Relaxed structures: In2AsSb

Superlattices of In2AsSb and In2PSb were built with (11-20) interfaces. Each has n planes of As and then n of P, and n was varied. Indices refer to the conventional cell of the ordered crystal (R3m). On the cubic axes of the simpler crystal in which As and Sb aren't told apart, (11-20) is of the type {110}. Each stands free: its atoms and lattice relaxed, so the two kinds of layer share one in-plane lattice. The two pure crystals are given unstrained, in the same structure.

In2AsSb (R3m), relaxed in AM05 (SIESTA):
{"group": "R3m", "cell": {"a": 4.494, "c": 22.031}, "sites": [["As", "3a", 0, 0, 0.8747], ["In", "3a", 0, 0, 0.5045], ["In", "3a", 0, 0, 0.9953], ["Sb", "3a", 0, 0, 0.3755]]}

In4AsPSb2 (Pm), 1 + 1 superlattice, relaxed in r2SCAN (VASP):
{"group": "Pm", "cell": {"a": 7.69, "b": 4.444, "c": 7.712, "beta": 109.36}, "sites": [["As", "1b", 0.3742, 0.5, 0.6235], ["In", "1a", 0.5116, 0, 0.517], ["In", "1a", 0.9925, 0, 0.978], ["In", "1b", 0.4951, 0.5, 0.9847], ["In", "1b", 0, 0.5, 0.5174], ["P", "1a", 0.875, 0, 0.6244], ["Sb", "1a", 0.3752, 0, 0.1279], ["Sb", "1b", 0.8764, 0.5, 0.1271]]}

In4AsPSb2 (Pm), 1 + 1 superlattice, relaxed in PBEsol (VASP):
{"group": "Pm", "cell": {"a": 7.649, "b": 4.424, "c": 7.673, "beta": 109.3}, "sites": [["As", "1b", 0.3739, 0.5, 0.6225], ["In", "1a", 0.5122, 0, 0.5173], ["In", "1a", 0.9923, 0, 0.9778], ["In", "1b", 0.4949, 0.5, 0.9842], ["In", "1b", 0.9998, 0.5, 0.5181], ["P", "1a", 0.8751, 0, 0.6241], ["Sb", "1a", 0.3754, 0, 0.1282], ["Sb", "1b", 0.8766, 0.5, 0.1278]]}

In4AsPSb2 (Pm), 1 + 1 superlattice, relaxed in AM05 (SIESTA):
{"group": "Pm", "cell": {"a": 7.708, "b": 4.456, "c": 7.727, "beta": 109.35}, "sites": [["As", "1b", 0.3742, 0.5, 0.6233], ["In", "1a", 0.5115, 0, 0.5165], ["In", "1a", 0.9925, 0, 0.9785], ["In", "1b", 0.4953, 0.5, 0.9853], ["In", "1b", 0.9999, 0.5, 0.5172], ["P", "1a", 0.875, 0, 0.6243], ["Sb", "1a", 0.3751, 0, 0.1277], ["Sb", "1b", 0.8764, 0.5, 0.1272]]}

In4AsPSb2 (Pc), 2 + 2 superlattice, relaxed in PBEsol (VASP):
{"group": "Pc", "cell": {"a": 7.671, "b": 8.851, "c": 7.645, "beta": 109.28}, "sites": [["As", "2a", 0.6231, 0.1267, 0.8746], ["In", "2a", 0.517, 0.1314, 0.5011], ["In", "2a", 0.5183, 0.3809, 0.0108], ["In", "2a", 0.976, 0.3758, 0.4926], ["In", "2a", 0.986, 0.1251, 0.9944], ["P", "2a", 0.6236, 0.3772, 0.3746], ["Sb", "2a", 0.1279, 0.1274, 0.3766], ["Sb", "2a", 0.1281, 0.3768, 0.8754]]}

In4AsPSb2 (Pc), 2 + 2 superlattice, relaxed in AM05 (SIESTA):
{"group": "Pc", "cell": {"a": 7.725, "b": 8.916, "c": 7.704, "beta": 109.32}, "sites": [["As", "2a", 0.6235, 0.1266, 0.8747], ["In", "2a", 0.5162, 0.1311, 0.5011], ["In", "2a", 0.5175, 0.3807, 0.0102], ["In", "2a", 0.9771, 0.3756, 0.4928], ["In", "2a", 0.9868, 0.1254, 0.9949], ["P", "2a", 0.6241, 0.377, 0.3747], ["Sb", "2a", 0.1274, 0.1271, 0.3764], ["Sb", "2a", 0.1275, 0.3769, 0.8752]]}

In2PSb (R3m), relaxed in AM05 (SIESTA):
{"group": "R3m", "cell": {"a": 4.413, "c": 21.716}, "sites": [["In", "3a", 0, 0, 0.0073], ["In", "3a", 0, 0, 0.4934], ["P", "3a", 0, 0, 0.1254], ["Sb", "3a", 0, 0, 0.6239]]}
